Relaxed structures: MgS

In MgS, one S atom in 16 was replaced by P, As or Te. All runs used one cell of 32 atoms, in which the atoms and the lattice relaxed.

P substituting for S in MgS (P42/mnm), 1 in 16, spin-polarized, relaxed in HSE06 (VASP):
{"group": "Imm2", "cell": {"a": 9.585, "b": 16.316, "c": 9.739}, "sites": [["Mg", "4c", 0.1696, 0.5, 0.015], ["Mg", "4c", 0.1745, 0, 0.9986], ["Mg", "4d", 0, 0.1238, 0.6719], ["Mg", "4d", 0, 0.124, 0.3246], ["Mg", "4d", 0, 0.3705, 0.6697], ["Mg", "4d", 0, 0.3722, 0.3299], ["Mg", "8e", 0.1721, 0.2511, 0.9983], ["P", "2b", 0, 0.5, 0.8049], ["S", "2a", 0, 0, 0.1856], ["S", "2a", 0, 0, 0.8109], ["S", "2b", 0, 0.5, 0.2016], ["S", "4d", 0, 0.2473, 0.8104], ["S", "4d", 0, 0.2497, 0.1876], ["S", "8e", 0.1892, 0.1237, 0.4985], ["S", "8e", 0.1904, 0.3734, 0.4986]]}

P substituting for S in MgS (P42/mnm), 1 in 16, spin-polarized, relaxed in PBEsol (VASP):
{"group": "Imm2", "cell": {"a": 9.539, "b": 16.372, "c": 9.692}, "sites": [["Mg", "4c", 0.1691, 0.5, 0.0148], ["Mg", "4c", 0.1753, 0, 0.9985], ["Mg", "4d", 0, 0.1235, 0.6716], ["Mg", "4d", 0, 0.1239, 0.3232], ["Mg", "4d", 0, 0.3707, 0.6714], ["Mg", "4d", 0, 0.3721, 0.3302], ["Mg", "8e", 0.1725, 0.2512, 0.9983], ["P", "2b", 0, 0.5, 0.8051], ["S", "2a", 0, 0, 0.1856], ["S", "2a", 0, 0, 0.8099], ["S", "2b", 0, 0.5, 0.2037], ["S", "4d", 0, 0.2469, 0.8095], ["S", "4d", 0, 0.2499, 0.1883], ["S", "8e", 0.1899, 0.1236, 0.4975], ["S", "8e", 0.1911, 0.3733, 0.4994]]}

P substituting for S in MgS (P42/mnm), 1 in 16, spin-polarized, relaxed in r2SCAN (VASP):
{"group": "Imm2", "cell": {"a": 9.558, "b": 16.339, "c": 9.709}, "sites": [["Mg", "4c", 0.1691, 0.5, 0.0148], ["Mg", "4c", 0.1745, 0, 0.9986], ["Mg", "4d", 0, 0.1237, 0.6714], ["Mg", "4d", 0, 0.124, 0.3245], ["Mg", "4d", 0, 0.3706, 0.67], ["Mg", "4d", 0, 0.3723, 0.3303], ["Mg", "8e", 0.1719, 0.2511, 0.9983], ["P", "2b", 0, 0.5, 0.8047], ["S", "2a", 0, 0, 0.1863], ["S", "2a", 0, 0, 0.81], ["S", "2b", 0, 0.5, 0.2027], ["S", "4d", 0, 0.2472, 0.8095], ["S", "4d", 0, 0.2498, 0.1884], ["S", "8e", 0.19, 0.1237, 0.4982], ["S", "8e", 0.1912, 0.3734, 0.4989]]}

As substituting for S in MgS (P42/mnm), 1 in 16, spin-polarized, relaxed in HSE06 (VASP):
{"group": "Imm2", "cell": {"a": 9.586, "b": 16.35, "c": 9.771}, "sites": [["As", "2b", 0, 0.5, 0.8025], ["Mg", "4c", 0.1714, 0.5, 0.019], ["Mg", "4c", 0.1751, 0, 0.9994], ["Mg", "4d", 0, 0.1234, 0.6732], ["Mg", "4d", 0, 0.1238, 0.3253], ["Mg", "4d", 0, 0.3673, 0.6657], ["Mg", "4d", 0, 0.3717, 0.3288], ["Mg", "8e", 0.1718, 0.2514, 0.9981], ["S", "2a", 0, 0, 0.186], ["S", "2a", 0, 0, 0.8121], ["S", "2b", 0, 0.5, 0.2033], ["S", "4d", 0, 0.2468, 0.8106], ["S", "4d", 0, 0.2492, 0.1874], ["S", "8e", 0.1886, 0.1238, 0.4998], ["S", "8e", 0.191, 0.3728, 0.4963]]}

As substituting for S in MgS (P42/mnm), 1 in 16, spin-polarized, relaxed in PBEsol (VASP):
{"group": "Imm2", "cell": {"a": 9.538, "b": 16.408, "c": 9.725}, "sites": [["As", "2b", 0, 0.5, 0.8021], ["Mg", "4c", 0.1709, 0.5, 0.0189], ["Mg", "4c", 0.1759, 0, 0.9995], ["Mg", "4d", 0, 0.1232, 0.6732], ["Mg", "4d", 0, 0.1237, 0.3242], ["Mg", "4d", 0, 0.3673, 0.6669], ["Mg", "4d", 0, 0.3715, 0.3289], ["Mg", "8e", 0.1722, 0.2516, 0.9981], ["S", "2a", 0, 0, 0.1862], ["S", "2a", 0, 0, 0.8115], ["S", "2b", 0, 0.5, 0.2054], ["S", "4d", 0, 0.2464, 0.8098], ["S", "4d", 0, 0.2493, 0.188], ["S", "8e", 0.1893, 0.1237, 0.499], ["S", "8e", 0.1918, 0.3728, 0.4968]]}

As substituting for S in MgS (P42/mnm), 1 in 16, spin-polarized, relaxed in r2SCAN (VASP):
{"group": "Imm2", "cell": {"a": 9.559, "b": 16.373, "c": 9.741}, "sites": [["As", "2b", 0, 0.5, 0.8022], ["Mg", "4c", 0.1709, 0.5, 0.0187], ["Mg", "4c", 0.175, 0, 0.9995], ["Mg", "4d", 0, 0.1234, 0.6729], ["Mg", "4d", 0, 0.1238, 0.3253], ["Mg", "4d", 0, 0.3675, 0.6659], ["Mg", "4d", 0, 0.3717, 0.3291], ["Mg", "8e", 0.1717, 0.2514, 0.9981], ["S", "2a", 0, 0, 0.1867], ["S", "2a", 0, 0, 0.8113], ["S", "2b", 0, 0.5, 0.2044], ["S", "4d", 0, 0.2467, 0.8097], ["S", "4d", 0, 0.2492, 0.1881], ["S", "8e", 0.1894, 0.1238, 0.4996], ["S", "8e", 0.1918, 0.3728, 0.4966]]}

Te substituting for S in MgS (P42/mnm), 1 in 16, relaxed in HSE06 (VASP):
{"group": "Imm2", "cell": {"a": 9.671, "b": 16.356, "c": 9.795}, "sites": [["Mg", "4c", 0.1756, 0, 0.0043], ["Mg", "4c", 0.1827, 0.5, 0.0174], ["Mg", "4d", 0, 0.1238, 0.6801], ["Mg", "4d", 0, 0.1243, 0.3305], ["Mg", "4d", 0, 0.3615, 0.6541], ["Mg", "4d", 0, 0.3728, 0.3216], ["Mg", "8e", 0.1719, 0.2514, 0.999], ["S", "2a", 0, 0, 0.1903], ["S", "2a", 0, 0, 0.8182], ["S", "2b", 0, 0.5, 0.1936], ["S", "4d", 0, 0.2475, 0.1866], ["S", "4d", 0, 0.2486, 0.813], ["S", "8e", 0.1849, 0.126, 0.5066], ["S", "8e", 0.1905, 0.3726, 0.4894], ["Te", "2b", 0, 0.5, 0.8025]]}

Te substituting for S in MgS (P42/mnm), 1 in 16, relaxed in PBEsol (VASP):
{"group": "Imm2", "cell": {"a": 9.628, "b": 16.393, "c": 9.759}, "sites": [["Mg", "4c", 0.1763, 0, 0.0054], ["Mg", "4c", 0.1829, 0.5, 0.0171], ["Mg", "4d", 0, 0.1237, 0.6817], ["Mg", "4d", 0, 0.1242, 0.3311], ["Mg", "4d", 0, 0.3612, 0.653], ["Mg", "4d", 0, 0.3726, 0.3201], ["Mg", "8e", 0.1722, 0.2515, 0.9991], ["S", "2a", 0, 0, 0.1916], ["S", "2a", 0, 0, 0.8191], ["S", "2b", 0, 0.5, 0.1937], ["S", "4d", 0, 0.2469, 0.1871], ["S", "4d", 0, 0.249, 0.8126], ["S", "8e", 0.1854, 0.126, 0.5075], ["S", "8e", 0.1913, 0.3726, 0.4881], ["Te", "2b", 0, 0.5, 0.8005]]}

Te substituting for S in MgS (P42/mnm), 1 in 16, relaxed in r2SCAN (VASP):
{"group": "Imm2", "cell": {"a": 9.641, "b": 16.377, "c": 9.774}, "sites": [["Mg", "4c", 0.1755, 0, 0.0044], ["Mg", "4c", 0.1824, 0.5, 0.0177], ["Mg", "4d", 0, 0.1238, 0.6803], ["Mg", "4d", 0, 0.1242, 0.331], ["Mg", "4d", 0, 0.3615, 0.6535], ["Mg", "4d", 0, 0.3727, 0.3214], ["Mg", "8e", 0.1717, 0.2514, 0.9989], ["S", "2a", 0, 0, 0.1912], ["S", "2a", 0, 0, 0.8177], ["S", "2b", 0, 0.5, 0.1946], ["S", "4d", 0, 0.2473, 0.1873], ["S", "4d", 0, 0.2487, 0.8122], ["S", "8e", 0.1857, 0.126, 0.507], ["S", "8e", 0.1913, 0.3725, 0.489], ["Te", "2b", 0, 0.5, 0.8014]]}
